Relaxed structures: La2MnFeO6

In La2MnFeO6, every Fe atom was replaced by Al, V or Co. Each began in the structure of La2MnFeO6, and the atoms and the lattice relaxed within its symmetry.

La2MnAlO6 (R-3), held on the lattice of La2MnFeO6, spin-polarized, relaxed in PBE (VASP):
{"group": "R-3", "cell": {"a": 5.57, "c": 13.312}, "sites": [["Al", "3a", 0, 0, 0], ["La", "6c", 0, 0, 0.2496], ["Mn", "3b", 0, 0, 0.5], ["O", "18f", 0.0088, 0.5646, 0.7485]]}
